Relaxed structures: AuCu3Sn4

In AuCu3Sn4, every Cu atom was replaced by Ni, Pd, Ag or In. Each began in the structure of AuCu3Sn4, and the atoms and the lattice relaxed within its symmetry.

AuPd3Sn4 (C2/m), held on the lattice of AuCu3Sn4, relaxed in PBE:
{"group": "C2/m", "cell": {"a": 12.743, "b": 4.268, "c": 7.362, "beta": 125.14}, "sites": [["Au", "2d", 0, 0.5, 0.5], ["Pd", "2a", 0, 0, 0], ["Pd", "4i", 0.2489, 0.5, 0.7545], ["Sn", "4i", 0.1269, 0.5, 0.9699], ["Sn", "4i", 0.1313, 0, 0.4565]]}
